Ti2Rh2Co2ZnAl (Fmm2)

This crystal was derived from Ti2Rh2Co2ZnAl (P-4m2) by rearranging the Ti and Zn atoms into a pattern of space group Fmm2.

Method
Structure relaxed by r2SCAN in the program VASP. Relaxed separately: the machine-learned potential SevenNet-l3i5.

Computing times, on virtual CPUs of a shared Intel Xeon server
Method | k-points | One run
r2SCAN (VASP) | 6×6×6 | not given
r2SCAN (GPAW) | 6×6×6 | 20 min on 8 CPUs
MS-B86bl (VASP) | 6×6×6 | not given
SevenNet-l3i5 | n/a | 1 s on 1 CPU
One run is the wall time to compute the 16-atom cell from scratch, at fixed geometry with those k-points, plus any analysis of its bands, orbitals and charges, which differs between methods.

The properties listed below are for a state with no moment on Co. The density of states is a broadened average over interpolated bands, and can be 20% or more from the value at the Fermi level itself.

Structure
The crystal is orthorhombic (Fmm2). Its primitive cell in POSCAR format:
Ti2Rh2Co2ZnAl
1.0
-4.2331 4.2361 0
-4.2331 -4.2361 0
4.2331 0 5.8482
Al Ti Zn Co Rh
2 4 2 4 4
Direct
0.2497 0.2497 0.4994
0.7497 0.7497 0.4994
0.0001 0.0001 0.0003
0.5001 0.5001 0.0003
0.2552 0.7552 0.5103
0.9971 0.4971 0.9942
0.7463 0.2463 0.4925
0.5014 0.0014 0.0027
0.3675 0.8675 0.2492
0.8817 0.3817 0.2492
0.1225 0.1287 0.7511
0.6287 0.6225 0.7511
0.6272 0.1272 0.7489
0.1217 0.6217 0.7489
0.8819 0.8693 0.2512
0.3693 0.3819 0.2512

Properties
Formation energy (eV/atom): r2SCAN gives −0.614, SevenNet-l3i5 gives −0.653
Volume per atom (Å³): r2SCAN gives 13.11, SevenNet-l3i5 gives 13.48
Bulk modulus (GPa): SevenNet-l3i5 gives 181
Density of states within 0.4 eV of E_F (states/eV per atom): r2SCAN gives 0.58

It has no band gap in r2SCAN, and the states at the Fermi level are mainly Co d and Rh d.

Stability
At 0 K, SevenNet-l3i5 finds no imaginary vibration at the zone centre. In r2SCAN another ordering, of space group P-4m2, lies 62 meV/atom lower.